Crystal record: Pd4CuIn3 (P4/mmm)

Pd4CuIn3 was modelled from Pd4CuAl3 (P4/mmm) by replacing Al by In.

We optimised the atoms and lattice with plane-wave r2SCAN in our DFT code, keeping the symmetry. For comparison we relaxed it with PBEsol (our DFT code) and the machine-learned potential PET-MAD-S 1.6.

Computing times, on virtual CPUs of a shared Intel Xeon server
Method | k-points | One run
r2SCAN (our DFT code) | 13×13×3 | 84 s on 1 CPU
PBEsol (our DFT code) | 13×13×3 | 72 s on 1 CPU
MS1 (VASP) | 13×13×3 | not given
r2SCAN+SOC (our DFT code) | 13×13×3 | 1.8 min on 2 CPUs
HSE06 (our DFT code) | 11×11×3 | 58 s on 8 CPUs
PET-MAD-S 1.6 | n/a | under 1 s on 1 CPU
One run is the wall time to compute the 8-atom cell from scratch, at fixed geometry with those k-points, plus any analysis of its bands, orbitals and charges, which differs between methods.

The resistivity is only the part that phonons cause in a perfect, ordered crystal, by the Boltzmann equation with harmonic phonons and no thermal expansion. In tests, half of 74 compounds measured 1.1 to 2 times r2SCAN's value, or 1.2 to 2.1 times PBEsol's, in part from their defects. A quarter measured more, carbides often several times as much, and a few about a third less than was computed. The mean over directions is the inverse of the mean conductivity, and is near a polycrystal's value.

data_Pd4CuIn3
_symmetry_space_group_name_H-M 'P4/mmm'
_symmetry_Int_Tables_number 123
_cell_length_a 3.223
_cell_length_b 3.223
_cell_length_c 12.586
_cell_angle_alpha 90
_cell_angle_beta 90
_cell_angle_gamma 90
loop_
_atom_site_label
_atom_site_fract_x
_atom_site_fract_y
_atom_site_fract_z
In1 0.5 0.5 0.5
In2 0.5 0.5 0.2339
Cu1 0.5 0.5 0
Pd1 0 0 0.1104
Pd2 0 0 0.3656

At 0 K, r2SCAN finds no imaginary vibration in a supercell of 256 atoms.

Property | r2SCAN | PBEsol | PET-MAD-S 1.6
Formation energy (eV/atom) | −0.475 | −0.440 | −0.471
Volume per atom (Å³) | 16.34 | 16.04 | 16.44
Resistivity from phonons at 300 K (mean over directions), in μΩ cm | 8.61 | 9.09 | n/a
Bulk modulus (GPa) | n/a | 149 | 122

It has no band gap in r2SCAN, and the states at the Fermi level are mainly In p and Pd d. It has none in HSE06 either. Local-orbital vdW-DF2 in the program SIESTA disagrees on the volume per atom, giving 19.04 Å³.